Relaxed structures from a DFT study of P on Si's site in HfSiO4 (I41/amd)

They can include metastable forms and reference structures, such as a clean host or a free molecule. Learned potentials proposed many of the starting structures, and made any amorphous part.

A periodic cell (Hf42O168PSi41, atomic moments summing to 0.6 μB), relaxed in r2SCAN:
252
Lattice="-13.1625 0 5.9708 -6.5812 -13.1625 0 3.2906 3.2906 14.927" pbc="T T T"
O -4.513 -8.247 0.348
Si -3.289 -4.938 0.746
O -6.526 -12.74 1.006
O -6.599 -10.467 1.279
O -9.837 -12.724 1.83
O -3.291 -6.154 1.827
O -3.288 -3.72 1.824
Si -6.58 -4.955 2.24
Hf -3.283 -1.643 2.234
P -6.602 -11.715 2.312
O -1.213 -1.637 2.628
O -7.798 -8.243 2.666
O -5.368 -8.246 2.663
O -5.36 -1.648 2.651
O -11.949 -11.518 3.318
O -5.372 -11.383 3.303
O -7.808 -11.323 3.334
O -7.796 -4.943 3.32
O -5.364 -4.943 3.32
Hf -9.88 -11.503 3.732
Si -6.582 -8.235 3.747
Hf -9.87 -4.936 3.729
Hf -3.291 -4.931 3.732
Si -6.577 -1.648 3.73
O -9.873 -7.005 4.148
O -3.292 -7.005 4.147
O -9.864 -2.865 4.138
O -3.286 -2.855 4.141
O -3.275 -0.422 4.141
O -9.897 -9.431 4.15
O -13.166 -9.449 4.812
O -13.166 -7.019 4.811
O -6.581 -7.004 4.811
O -6.579 -2.863 4.811
O -6.578 -0.432 4.809
O -0.003 -0.397 4.819
O -6.574 -9.422 4.856
Hf -13.164 -11.522 5.224
Si -9.879 -8.219 5.231
Hf -13.162 -4.953 5.22
Hf -6.58 -4.933 5.227
Si -9.864 -1.648 5.217
Si -3.287 -1.638 5.221
Hf -6.587 -11.487 5.258
O -17.657 -11.498 5.619
O -15.232 -11.526 5.639
O -11.09 -11.516 5.639
O -8.658 -11.512 5.643
O -11.087 -4.939 5.636
O -8.654 -4.934 5.638
O -4.505 -4.931 5.638
O -2.074 -4.929 5.636
O -15.241 -8.224 6.307
O -11.093 -8.22 6.311
O -8.66 -8.22 6.308
O -4.504 -8.22 6.308
O -11.084 -1.658 6.29
O -8.652 -1.64 6.302
O -4.505 -1.642 6.301
O -2.074 -1.64 6.305
Si -16.454 -11.509 6.712
Si -9.876 -11.517 6.722
Hf -13.166 -8.232 6.72
Hf -6.581 -8.214 6.73
Si -9.871 -4.935 6.716
Si -3.288 -4.933 6.719
Hf -13.157 -1.678 6.688
Hf -6.578 -1.645 6.718
O -13.162 -10.302 7.132
O -6.585 -10.298 7.143
O -13.163 -6.16 7.132
O -6.577 -6.145 7.134
O -13.16 -3.734 7.122
O -6.577 -3.716 7.135
O -6.58 0.429 7.131
O -0.003 0.436 7.136
O -16.429 -10.294 7.793
O -9.874 -10.3 7.8
O -3.289 -6.15 7.798
O -9.873 -6.15 7.799
O -9.871 -3.718 7.795
O -3.29 -3.719 7.8
O -9.896 0.437 7.794
O -3.294 0.429 7.8
Si -13.161 -11.518 8.21
Hf -16.448 -8.226 8.214
Hf -9.872 -8.225 8.214
Hf -3.29 -8.226 8.209
Si -13.162 -4.943 8.21
Si -6.577 -4.931 8.216
Hf -9.874 -1.644 8.203
Hf -3.289 -1.648 8.211
Si -0.003 1.646 8.22
O -14.376 -8.223 8.625
O -11.946 -8.225 8.626
O -7.798 -8.223 8.627
O -5.364 -8.224 8.627
O -11.944 -1.636 8.604
O -7.798 -1.642 8.623
O -5.364 -1.647 8.623
O -1.217 -1.646 8.622
O -14.378 -11.516 9.29
O -11.947 -11.516 9.292
O -14.378 -4.934 9.288
O -11.946 -4.933 9.289
O -7.795 -4.933 9.292
O -5.362 -4.934 9.299
O -1.219 1.643 9.296
O 1.215 1.643 9.29
Hf -16.448 -11.508 9.692
Si -13.161 -8.22 9.707
Si -6.581 -8.226 9.706
Hf -9.869 -4.934 9.702
Hf -3.29 -4.942 9.713
Si -0.001 -1.65 9.702
Si -13.162 -1.596 9.685
Si -6.581 -1.646 9.703
Hf -3.292 1.643 9.707
O -16.439 -9.434 10.118
O -9.873 -9.444 10.118
O -9.873 -7.01 10.118
O -3.288 -7.018 10.111
O -9.874 -2.857 10.111
O -3.29 -2.87 10.122
O -9.884 -0.423 10.11
O -3.291 -0.435 10.12
O -13.163 -9.438 10.784
O -6.582 -9.447 10.78
O -13.163 -7.001 10.783
O -6.582 -7.011 10.786
O -6.58 -2.863 10.784
O -13.164 -2.828 10.767
O -6.58 -0.43 10.782
O -0.003 -0.435 10.783
Si -16.45 -8.22 11.199
Si -9.871 -8.227 11.197
Si -3.29 -8.236 11.188
Hf -13.162 -4.916 11.19
Hf -6.579 -4.939 11.203
Si -3.291 -1.652 11.199
Si -9.874 -1.64 11.191
Hf -6.581 1.646 11.195
Hf -0.001 1.641 11.194
O -17.672 -11.512 11.6
O -15.239 -11.516 11.603
O -4.504 -4.964 11.631
O -2.077 -4.963 11.63
O -11.088 -4.931 11.605
O -8.655 -4.936 11.609
O -4.506 1.64 11.61
O -2.076 1.639 11.611
O 2.074 1.617 11.591
O -15.234 -8.221 12.278
O -11.087 -8.227 12.277
O -8.656 -8.23 12.278
O -4.507 -8.232 12.265
O -4.506 -1.655 12.279
O -2.076 -1.656 12.28
O -11.089 -1.641 12.272
O -8.657 -1.645 12.27
Hf -13.16 -8.22 12.689
Hf -6.58 -8.23 12.687
Si -3.29 -4.959 12.718
Si -9.873 -4.938 12.686
Hf -0.001 -1.651 12.688
Hf -13.163 -1.638 12.683
Hf -6.581 -1.648 12.688
Si -9.874 1.645 12.682
Si -3.291 1.637 12.692
O -13.159 -10.301 13.098
O -6.58 -10.307 13.096
O -6.584 -6.155 13.107
O -13.165 -6.146 13.099
O -13.166 -3.714 13.095
O -6.573 -3.724 13.109
O -6.579 0.428 13.098
O -0.002 0.423 13.1
O -16.456 -10.302 13.761
O -9.872 -10.309 13.771
O -9.873 -6.154 13.766
O -3.289 -6.164 13.829
O -9.873 -3.722 13.765
O -3.29 -3.737 13.788
O -9.874 0.428 13.761
O -3.289 0.42 13.771
Hf -3.285 -8.255 14.163
Hf -9.871 -8.232 14.181
Si -13.166 -4.93 14.179
Si -6.577 -4.941 14.189
Hf -9.873 -1.65 14.177
Hf -3.29 -1.663 14.183
Si -6.578 1.645 14.176
Si 0 1.641 14.176
O -14.377 -8.226 14.593
O -11.945 -8.226 14.593
O -7.798 -8.239 14.596
O -5.368 -8.222 14.583
O -5.364 -1.653 14.594
O -1.216 -1.651 14.596
O -11.947 -1.647 14.592
O -7.797 -1.648 14.59
O 1.22 1.639 15.248
O -5.362 -4.955 15.276
O -14.381 -4.933 15.265
O -11.949 -4.933 15.258
O -7.797 -4.932 15.263
O -7.795 1.642 15.253
O -5.363 1.64 15.258
O -1.212 1.648 15.261
Si -13.161 -8.228 15.673
Si -6.576 -8.221 15.671
Hf -3.293 -4.979 15.72
Hf -9.875 -4.94 15.669
Si -6.581 -1.651 15.671
Hf -9.871 1.636 15.663
Hf -3.288 1.635 15.673
O -16.451 -9.453 16.08
O -9.87 -9.449 16.086
O -9.873 -7.015 16.084
O -9.873 -2.869 16.081
O -3.29 -2.893 16.096
O -3.287 -0.45 16.085
O -9.871 -0.439 16.078
O -13.161 -9.447 16.748
O -6.608 -7.004 16.749
O -6.579 -0.434 16.75
O -13.161 -7.012 16.753
O -13.165 -2.866 16.754
O -6.58 -2.866 16.752
Si -9.873 -8.231 17.164
Hf -13.166 -4.94 17.17
Hf -6.59 -4.938 17.173
Si -9.872 -1.654 17.161
Hf -6.578 1.642 17.159
O -11.093 -4.941 17.578
O -8.662 -4.937 17.578
O -8.652 1.618 17.561
O -4.501 1.637 17.575
O -15.235 -8.232 18.235
O -11.088 -8.231 18.245
O -11.088 -1.657 18.241
O -8.655 -1.656 18.241
Si -9.87 1.617 18.635
Hf -13.161 -8.228 18.655
Si -9.878 -4.944 18.657
O -13.158 -6.154 19.074
O -13.171 -3.724 19.08
O -6.579 2.858 19.064
O -9.869 0.408 19.724
O -9.872 2.837 19.695
Si -13.171 -4.942 20.159
O -11.945 -1.649 20.563

A periodic cell (Hf16O64PSi15, charge +1), relaxed in HSE06:
96
Lattice="6.5812 -6.5812 5.9708 6.5812 6.5812 5.9708 -6.5812 -6.5812 5.9708" pbc="T T T"
O -1.209 -1.648 2.65
O 1.21 -1.647 2.651
Si 0 -1.643 3.734
Hf 3.332 1.643 3.715
O 3.293 -2.859 4.147
O 3.288 -0.43 4.147
O 0.001 -2.851 4.813
O 0 -0.414 4.795
Hf 0 -4.936 5.224
Si 3.291 -1.646 5.225
O -2.085 -4.936 5.637
O 2.086 -4.937 5.635
O 2.078 1.645 5.605
O 4.503 1.645 5.633
O -4.523 -4.936 5.656
O 4.523 -4.936 5.655
O 2.078 -1.643 6.303
O 4.507 -1.65 6.303
Si -3.294 -4.936 6.715
Si 3.294 -4.936 6.715
Hf 0 -1.652 6.721
Hf 6.583 -1.603 6.731
Si 3.283 1.645 6.704
Hf 6.583 4.893 6.733
O 0.001 -6.148 7.136
O 0.001 -3.725 7.136
O 6.581 0.437 7.13
O 6.581 2.853 7.13
O 6.58 -6.107 7.217
O 6.582 -3.763 7.222
O -3.286 -6.147 7.797
O 3.288 -6.146 7.798
O -3.288 -3.727 7.799
O 3.288 -3.728 7.799
O 3.279 0.436 7.785
O 3.279 2.854 7.784
Hf -3.287 -8.231 8.21
Hf 3.287 -8.231 8.213
Si 0 -4.936 8.207
P 6.582 -4.936 8.21
Hf 3.285 -1.641 8.21
Si 6.582 1.645 8.214
O -1.21 -8.239 8.636
O 1.21 -8.239 8.635
O -1.21 -1.635 8.636
O 1.21 -1.635 8.636
O 5.372 -1.642 8.622
O 7.792 -1.641 8.622
O 5.41 -4.937 9.201
O 7.753 -4.94 9.202
O -1.208 -4.936 9.291
O 1.208 -4.936 9.29
O 5.369 1.644 9.284
O 7.793 1.644 9.285
Si 0 -8.235 9.716
Hf 3.249 -4.937 9.691
Si 0.001 -1.638 9.716
Si 6.581 -1.649 9.705
Hf 3.298 1.645 9.702
Hf 9.865 1.646 9.697
O 3.289 -9.44 10.117
O 3.295 -7.011 10.118
O 3.296 -2.862 10.117
O 9.868 -2.861 10.117
O 3.289 -0.432 10.117
O 9.875 -0.433 10.117
O 0 -9.44 10.814
O 0 -7.015 10.786
O 0 -2.858 10.787
O 6.582 -2.879 10.764
O 0 -0.433 10.815
O 6.581 -0.441 10.785
Hf 0.001 -11.517 11.151
Si 3.291 -8.227 11.196
Hf 0.002 -4.937 11.196
Hf 6.581 -4.939 11.24
Si 3.291 -1.646 11.195
Si 9.873 -1.646 11.195
O 2.079 -4.936 11.605
O 4.505 -4.936 11.577
O 2.075 -8.231 12.273
O 4.505 -8.225 12.273
O 2.076 -1.642 12.273
O 4.504 -1.648 12.273
O 8.66 -1.648 12.274
O 11.088 -1.643 12.274
Si 3.299 -4.937 12.675
Hf 6.581 -1.639 12.693
O 6.582 -6.144 13.101
O 6.582 -3.728 13.1
O 3.303 -6.146 13.756
O 3.303 -3.726 13.755
Hf 3.296 -8.222 14.177
Si 6.581 -4.937 14.181
O 5.374 -4.936 15.261
O 7.79 -4.936 15.261

A periodic cell (Hf16O64PSi15, net moment 1 μB), relaxed in HSE06:
96
Lattice="6.5812 -6.5812 5.9708 6.5812 6.5812 5.9708 -6.5812 -6.5812 5.9708" pbc="T T T"
O -1.21 -1.646 2.628
O 1.216 -1.645 2.636
Si -0.001 -1.593 3.71
Hf 3.295 1.653 3.719
O 3.288 -2.856 4.146
O 3.291 -0.43 4.145
O 0 -2.825 4.786
O -0.004 -0.401 4.815
Hf 0.001 -4.92 5.211
Si 3.296 -1.643 5.223
O -4.489 -4.913 5.622
O -2.069 -4.94 5.638
O 2.077 -4.943 5.639
O 4.5 -4.929 5.629
O 2.077 1.649 5.631
O 4.503 1.637 5.633
O 4.509 -1.662 6.307
O 2.081 -1.632 6.294
Si -3.288 -4.93 6.71
Si 3.294 -4.93 6.712
Hf -0.001 -1.645 6.697
Si 3.29 1.644 6.711
Hf 6.587 4.892 6.687
Hf 6.581 -1.7 6.763
O 6.643 -6.167 6.976
O 0.002 -6.15 7.133
O 0.001 -3.726 7.118
O 6.581 0.39 7.141
O 6.583 2.821 7.117
O 6.562 -3.898 7.253
O -3.313 -6.143 7.791
O 3.326 -6.138 7.799
O -3.266 -3.719 7.787
O 3.262 -3.716 7.785
O 3.291 0.432 7.788
O 3.292 2.859 7.786
Hf -3.292 -8.227 8.207
Hf 3.296 -8.224 8.211
Si 0 -4.934 8.202
Hf 3.286 -1.647 8.21
Si 6.583 1.617 8.204
P 6.558 -5.147 8.283
O -1.21 -8.25 8.646
O 1.213 -8.248 8.647
O -1.215 -1.672 8.606
O 1.212 -1.669 8.605
O 5.37 -1.664 8.636
O 7.791 -1.67 8.633
O -1.213 -4.944 9.28
O 1.211 -4.943 9.281
O 7.788 -4.808 9.268
O 5.358 -4.739 9.3
O 5.37 1.643 9.279
O 7.795 1.641 9.282
Si 0.001 -8.254 9.729
Hf 3.284 -4.921 9.702
Si -0.001 -1.679 9.678
Si 6.582 -1.65 9.717
Hf 3.295 1.65 9.701
Hf 9.871 1.646 9.701
O 3.299 -9.434 10.112
O 3.294 -7.007 10.118
O 3.276 -2.85 10.119
O 9.879 -2.855 10.12
O 3.293 -0.427 10.115
O 9.87 -0.433 10.113
O -0.003 -0.461 10.733
O 0.001 -9.456 10.836
O -0.001 -7.037 10.797
O 0 -2.886 10.764
O 6.591 -2.834 10.824
O 6.583 -0.42 10.774
Hf 0.008 -11.55 11.183
Si 3.286 -8.224 11.193
Hf 0 -4.97 11.191
Hf 6.576 -4.905 11.222
Si 3.294 -1.638 11.194
Si 9.872 -1.641 11.194
O 2.075 -4.943 11.609
O 4.501 -4.933 11.615
O 2.071 -8.245 12.275
O 4.499 -8.216 12.266
O 2.079 -1.653 12.264
O 4.504 -1.634 12.277
O 8.665 -1.631 12.282
O 11.089 -1.648 12.262
Si 3.286 -4.938 12.689
Hf 6.583 -1.635 12.701
O 6.581 -6.149 13.105
O 6.583 -3.725 13.111
O 3.286 -6.153 13.762
O 3.288 -3.723 13.763
Hf 3.294 -8.23 14.176
Si 6.581 -4.942 14.184
O 5.366 -4.939 15.253
O 7.798 -4.937 15.252

A periodic cell (Hf16O64PSi15, charge -1), relaxed in HSE06:
96
Lattice="6.5812 -6.5812 5.9708 6.5812 6.5812 5.9708 -6.5812 -6.5812 5.9708" pbc="T T T"
O 1.197 -1.642 2.642
O -1.224 -1.64 2.655
Si -0.007 -1.648 3.728
Hf 3.182 1.645 3.753
O 3.269 -2.848 4.126
O 3.308 -0.44 4.158
O 0.017 -2.868 4.801
O -0.033 -0.456 4.811
Si 3.283 -1.654 5.223
Hf 0.096 -4.935 5.265
O 4.52 -4.936 5.431
O -4.498 -4.936 5.632
O -2.06 -4.936 5.659
O 2.18 -4.936 5.673
O 4.539 1.645 5.679
O 2.114 1.645 5.752
O 4.497 -1.685 6.301
O 2.073 -1.62 6.301
Si -3.292 -4.936 6.727
Hf -0.004 -1.637 6.706
Hf 6.571 -1.643 6.726
Hf 6.571 4.934 6.727
Si 3.5 -4.936 6.765
Si 3.35 1.645 6.767
O 0.02 -6.149 7.142
O 6.466 -6.113 7.131
O 6.466 -3.758 7.131
O 0.02 -3.722 7.142
O 6.586 0.428 7.148
O 6.586 2.863 7.148
P 5.594 -4.936 7.727
O -3.297 -6.159 7.785
O 3.157 -6.179 7.82
O -3.297 -3.713 7.786
O 3.157 -3.693 7.82
O 3.357 0.427 7.833
O 3.357 2.864 7.832
Hf -3.297 -8.211 8.218
Hf 3.269 -8.215 8.224
Si -0.013 -4.936 8.22
Hf 3.269 -1.656 8.223
Si 6.598 1.646 8.222
O -1.216 -8.228 8.627
O 1.206 -8.233 8.633
O 5.357 -1.651 8.626
O -1.216 -1.644 8.627
O 1.206 -1.639 8.633
O 7.779 -1.649 8.613
O -1.216 -4.935 9.291
O 1.183 -4.936 9.324
O 5.366 -4.936 9.27
O 5.401 1.646 9.31
O 7.814 1.645 9.294
O 7.857 -4.935 9.442
Si -0.007 -8.221 9.701
Hf 3.216 -4.936 9.738
Si -0.007 -1.651 9.701
Si 6.575 -1.642 9.699
Hf 3.347 1.646 9.729
Hf 9.887 1.646 9.682
O 3.286 -9.44 10.134
O 3.272 -7.016 10.141
O 3.272 -2.855 10.14
O 9.889 -2.85 10.128
O 3.286 -0.432 10.134
O 9.85 -0.442 10.097
O 0.015 -9.438 10.771
O -0.01 -7.022 10.793
O -0.01 -2.85 10.794
O 6.548 -2.834 10.782
O 0.015 -0.433 10.771
O 6.598 -0.422 10.773
Hf 0.05 -11.517 11.062
Hf 6.701 -4.936 11.067
Si 3.282 -8.232 11.21
Hf -0.025 -4.936 11.189
Si 3.282 -1.639 11.21
Si 9.864 -1.636 11.194
O 2.073 -4.936 11.626
O 4.511 -4.936 11.564
O 2.061 -8.24 12.276
O 4.496 -8.237 12.279
O 8.655 -1.67 12.272
O 2.061 -1.631 12.276
O 4.496 -1.634 12.279
O 11.078 -1.606 12.272
Si 3.328 -4.936 12.669
Hf 6.577 -1.654 12.678
O 6.625 -6.169 13.078
O 6.625 -3.703 13.077
O 3.31 -6.156 13.741
O 3.309 -3.716 13.74
Si 6.631 -4.936 14.108
Hf 3.285 -8.242 14.187
O 5.417 -4.936 15.176
O 7.836 -4.936 15.214

A periodic cell (Hf16O64PSi15, charge -2, net moment 1 μB), relaxed in HSE06:
96
Lattice="6.5812 -6.5812 5.9708 6.5812 6.5812 5.9708 -6.5812 -6.5812 5.9708" pbc="T T T"
O -1.217 -1.635 2.639
O 1.205 -1.629 2.615
Si 0.001 -1.624 3.702
Hf 3.343 1.671 3.789
O 3.265 -2.845 4.145
O 3.289 -0.427 4.179
O -0.022 -2.848 4.782
O 0.064 -0.433 4.791
Si 3.296 -1.649 5.235
Hf -0.122 -4.93 5.26
O -4.543 -4.961 5.471
O 4.44 -4.887 5.59
O -2.208 -4.956 5.686
O 2.023 -4.936 5.664
O 2.085 1.628 5.662
O 4.516 1.638 5.667
O 2.087 -1.662 6.305
O 4.516 -1.677 6.303
Si 3.268 -4.936 6.714
Hf 6.594 -1.733 6.749
Hf 0.001 -1.639 6.681
Si 3.284 1.634 6.732
Hf 6.569 4.953 6.665
O 6.471 -6.176 6.849
Si -3.551 -4.979 6.806
O -0.033 -6.156 7.149
O 6.725 -3.817 7.144
O -0.031 -3.732 7.125
O 6.564 2.834 7.136
O 6.571 0.389 7.159
O -3.107 -6.19 7.847
O 3.299 -6.165 7.768
O -3.214 -3.698 7.801
O 3.3 -3.726 7.788
O 3.301 0.409 7.793
O 3.292 2.858 7.794
P 7.443 -5.099 7.91
Hf -3.287 -8.21 8.22
Hf 3.293 -8.221 8.215
Si 0.009 -4.937 8.222
Hf 3.297 -1.672 8.215
Si 6.555 1.623 8.214
O -1.214 -8.258 8.647
O 1.209 -8.242 8.634
O -1.211 -1.693 8.582
O 1.22 -1.715 8.585
O 5.378 -1.678 8.621
O 7.802 -1.648 8.653
O -1.179 -4.917 9.327
O 1.226 -4.949 9.278
O 5.34 1.642 9.298
O 7.753 1.644 9.305
O 5.34 -4.934 9.443
O 7.895 -4.531 9.415
Si 0.003 -1.712 9.647
Si 0.001 -8.246 9.716
Hf 3.425 -4.944 9.718
Si 6.575 -1.635 9.713
Hf 3.263 1.637 9.72
Hf 9.81 1.652 9.713
O 3.291 -9.435 10.107
O 3.27 -7.025 10.118
O 3.277 -2.864 10.132
O 9.946 -2.832 10.138
O 3.307 -0.459 10.094
O 9.866 -0.42 10.135
O -0.012 -0.467 10.645
O -0.018 -9.457 10.791
O 0.005 -7.041 10.795
O 0.007 -2.881 10.771
O 6.542 -2.79 10.835
O 6.55 -0.402 10.771
Hf -0.062 -11.568 11.112
Hf 6.517 -4.9 11.075
Si 3.287 -8.234 11.191
Hf 0.029 -4.965 11.197
Si 3.294 -1.647 11.194
Si 9.87 -1.629 11.206
O 2.054 -4.953 11.641
O 4.482 -4.939 11.715
O 2.08 -8.255 12.277
O 4.506 -8.197 12.251
O 4.493 -1.668 12.284
O 11.077 -1.654 12.276
O 2.075 -1.6 12.257
O 8.649 -1.641 12.271
Si 3.244 -4.944 12.728
Hf 6.566 -1.652 12.695
O 6.551 -6.183 13.088
O 6.548 -3.715 13.088
O 3.231 -6.163 13.795
O 3.221 -3.72 13.789
Si 6.541 -4.95 14.125
Hf 3.3 -8.254 14.185
O 5.319 -4.942 15.205
O 7.763 -4.943 15.179

A periodic cell (Hf16O64PSi15, charge -3), relaxed in HSE06:
96
Lattice="6.5812 -6.5812 5.9708 6.5812 6.5812 5.9708 -6.5812 -6.5812 5.9708" pbc="T T T"
O 1.204 -1.678 2.604
O -1.226 -1.631 2.644
Si 0.004 -1.607 3.688
Hf 3.356 1.695 3.798
O 3.264 -2.833 4.137
O 3.291 -0.414 4.178
O -0.03 -2.835 4.777
O 0.06 -0.423 4.789
Si 3.304 -1.641 5.228
Hf -0.153 -4.922 5.259
O -4.553 -4.972 5.47
O 4.41 -4.84 5.578
O -2.228 -4.95 5.689
O 2.002 -4.934 5.668
O 2.091 1.627 5.678
O 4.52 1.634 5.674
O 2.091 -1.654 6.289
O 4.519 -1.681 6.303
Hf 6.566 4.97 6.638
O 6.309 -6.264 6.719
Si 3.253 -4.929 6.712
Hf 0.005 -1.637 6.67
Si 3.29 1.632 6.743
Hf 6.601 -1.801 6.755
Si -3.624 -4.973 6.853
O 6.76 -3.84 7.142
O -0.043 -3.737 7.117
O 6.552 2.805 7.126
O -0.039 -6.161 7.153
O 6.571 0.363 7.165
O -3.083 -6.195 7.848
O 3.299 -6.161 7.764
O -3.17 -3.682 7.8
O 3.285 -3.721 7.788
O 3.31 0.403 7.794
O 3.299 2.858 7.8
P 7.445 -5.15 8.055
Hf -3.291 -8.198 8.22
Hf 3.299 -8.222 8.209
Si 0.007 -4.937 8.219
Hf 3.301 -1.674 8.207
Si 6.552 1.605 8.211
O 1.235 -1.777 8.547
O -1.213 -8.268 8.646
O 1.21 -8.249 8.636
O -1.199 -1.709 8.563
O 5.379 -1.699 8.631
O 7.809 -1.64 8.664
O -1.17 -4.918 9.332
O 1.228 -4.946 9.27
O 5.334 1.638 9.298
O 7.749 1.645 9.303
O 5.306 -4.808 9.479
O 7.975 -4.381 9.456
Si 0.026 -1.743 9.615
Si 0.001 -8.256 9.72
Hf 3.408 -4.935 9.73
Si 6.579 -1.628 9.718
Hf 3.254 1.638 9.735
Hf 9.807 1.663 9.715
O 3.291 -9.428 10.108
O 3.271 -7.021 10.116
O 3.251 -2.86 10.142
O 9.997 -2.811 10.14
O 3.313 -0.462 10.087
O 9.873 -0.405 10.149
O 0.07 -0.47 10.545
O -0.024 -9.465 10.792
O 0.01 -7.042 10.786
O 0.012 -2.896 10.757
O 6.541 -0.391 10.769
O 6.545 -2.768 10.855
Hf -0.071 -11.606 11.14
Hf 6.533 -4.88 11.059
Si 3.288 -8.229 11.192
Hf 0.027 -4.978 11.209
Si 3.293 -1.64 11.195
Si 9.874 -1.62 11.211
O 2.059 -4.958 11.642
O 4.49 -4.965 11.729
O 4.508 -8.18 12.246
O 2.085 -8.258 12.28
O 4.495 -1.67 12.28
O 11.066 -1.687 12.285
O 2.081 -1.58 12.262
O 8.644 -1.636 12.265
Si 3.249 -4.95 12.733
Hf 6.565 -1.654 12.705
O 6.566 -6.194 13.099
O 6.543 -3.722 13.082
O 3.222 -6.164 13.803
O 3.223 -3.719 13.784
Si 6.544 -4.955 14.13
Hf 3.311 -8.258 14.193
O 5.315 -4.947 15.201
O 7.778 -4.921 15.165

A periodic cell (Hf16O64PSi15, net moment 1 μB), relaxed in HSE06:
96
Lattice="6.5812 -6.5812 5.9708 6.5812 6.5812 5.9708 -6.5812 -6.5812 5.9708" pbc="T T T"
O -1.193 -1.622 2.622
O 1.228 -1.659 2.66
Si 0.004 -1.623 3.721
Hf 3.27 1.636 3.7
O 3.292 -0.434 4.139
O 3.305 -2.863 4.16
O -0.005 -2.839 4.8
O -0.03 -0.409 4.797
Hf 0.01 -4.925 5.225
Si 3.294 -1.643 5.225
O -4.465 -4.868 5.592
O -2.058 -4.931 5.644
O 2.096 -4.944 5.649
O 2.064 1.645 5.597
O 4.489 1.638 5.625
O 4.526 -4.967 5.651
O 2.074 -1.63 6.289
O 4.503 -1.646 6.312
Si -3.286 -4.931 6.703
Si 3.312 -4.933 6.727
Hf 6.573 -1.671 6.749
Hf -0.005 -1.642 6.703
Si 3.271 1.648 6.694
Hf 6.607 4.923 6.698
O 6.89 -6.159 7.003
O 0.007 -6.147 7.139
O 0.002 -3.722 7.131
O 6.577 0.409 7.143
O 6.586 2.839 7.123
O 6.521 -3.844 7.216
O -3.295 -6.151 7.775
O 3.319 -6.129 7.827
O -3.308 -3.733 7.8
O 3.276 -3.709 7.789
O 3.274 0.44 7.779
O 3.279 2.864 7.769
Hf -3.283 -8.235 8.211
Hf 3.303 -8.215 8.211
P 6.429 -5.09 8.214
Si -0.009 -4.932 8.211
Hf 3.283 -1.64 8.21
Si 6.586 1.634 8.209
O -1.205 -8.246 8.643
O -1.221 -1.673 8.616
O 1.206 -1.655 8.609
O 5.367 -1.652 8.646
O 7.784 -1.667 8.621
O 1.221 -8.239 8.651
O 7.679 -4.993 9.206
O -1.233 -4.942 9.279
O 1.197 -4.933 9.295
O 7.796 1.647 9.29
O 5.372 1.652 9.281
O 5.362 -4.623 9.414
Si 0.004 -8.248 9.727
Hf 3.28 -4.912 9.722
Si -0.004 -1.671 9.685
Si 6.587 -1.643 9.719
Hf 9.877 1.64 9.717
Hf 3.302 1.661 9.689
O 3.318 -9.42 10.1
O 3.304 -6.999 10.131
O 9.854 -2.868 10.122
O 3.262 -2.839 10.116
O 3.292 -0.418 10.121
O 9.869 -0.444 10.111
O -0.004 -0.454 10.745
O 0.001 -9.454 10.825
O -0.006 -7.031 10.796
O 0.001 -2.875 10.772
O 6.651 -2.82 10.83
O 6.588 -0.414 10.776
Hf 0.034 -11.551 11.182
Si 3.288 -8.222 11.195
Hf -0.017 -4.956 11.195
Hf 6.548 -4.903 11.212
Si 3.302 -1.635 11.195
Si 9.877 -1.649 11.196
O 2.063 -4.937 11.618
O 4.484 -4.94 11.645
O 2.068 -8.246 12.269
O 4.494 -8.23 12.279
O 2.098 -1.675 12.275
O 4.519 -1.644 12.27
O 8.679 -1.618 12.292
O 11.1 -1.634 12.26
Si 3.267 -4.941 12.706
Hf 6.597 -1.635 12.705
O 6.573 -6.152 13.106
O 6.583 -3.723 13.113
O 3.265 -6.158 13.775
O 3.282 -3.731 13.782
Hf 3.287 -8.232 14.179
Si 6.576 -4.942 14.182
O 7.796 -4.937 15.249
O 5.366 -4.946 15.256
